Crystal record: Pb4SnSTeSe3 (Cm)

Pb4SnSTeSe3 was modelled from Pb4SnSSe4 (I4/m; itself made from PbSe by substitution) by replacing 25% of the Se by Te in an ordered pattern.

VASP relaxed the cell in HSE06, with PBE PAW potentials (S, Se, Sn_d, Te_GW, Pb_d), a 450 eV cutoff, Gaussian smearing of 0.02 eV, 25% exact exchange screened at 0.2 1/Å, and energies, forces and stresses corrected to twice the k-points along each axis by r2SCAN's change. A copy was also relaxed with r2SCAN (VASP) and the machine-learned potential PET-MAD-S 1.6.

Computing times, on virtual CPUs of a shared Intel Xeon server
Method | k-points | One run
HSE06 (VASP) | 2×2×2 | 6.7 min on 8 CPUs
r2SCAN (VASP) | 5×5×5 | 3.7 min on 8 CPUs
PET-MAD-S 1.6 | n/a | under 1 s on 1 CPU
One run is the wall time to compute the 10-atom cell from scratch, at fixed geometry with those k-points, plus any analysis of its bands, orbitals and charges, which differs between methods. Semilocal runs correct the energies, forces and stresses of HSE06 (VASP) for a coarse k-mesh, and a single run's time leaves them out.

A machine-learned potential finds that this structure, once disturbed, distorts and gains at least 7 meV per atom. Spin-orbit coupling is left out of the properties listed below, though the crystal holds Pb and Te. The formation energy's elemental references include the S8 molecule. The HSE06 k-mesh is coarse, which can put its gap about 0.1 eV off.

The crystal is monoclinic (Cm). Its primitive cell in fractional coordinates:
a, b, c = 7.567, 7.567, 7.56 Å; α, β, γ = 99.66°, 99.8°, 131.48°
S 0.0006 0.0022 0.0028
Te 0.205 0.3995 0.6044
Se 0.8026 0.5943 0.3969
Se 0.4075 0.7862 0.1937
Se 0.5947 0.1957 0.7904
Sn 0.5071 0.5125 0.0196
Pb 0.8936 0.2914 0.185
Pb 0.0868 0.7175 0.8042
Pb 0.7043 0.9098 0.6141
Pb 0.2978 0.091 0.3888

Method | Band gap (eV) | Formation energy (eV/atom) | Volume per atom (Å³)
HSE06 | 0.72 | −0.502 | 29.57
r2SCAN | 0.53 | −0.567 | 29.70
PET-MAD-S 1.6 | n/a | −0.580 | 29.82

In HSE06 the gap is direct. PBEsol in the program GPAW disagrees on the band gap, giving 0.00 eV.

At 0 K, PET-MAD-S 1.6 finds it unstable, with imaginary vibration at the zone centre (down to 133i cm⁻¹).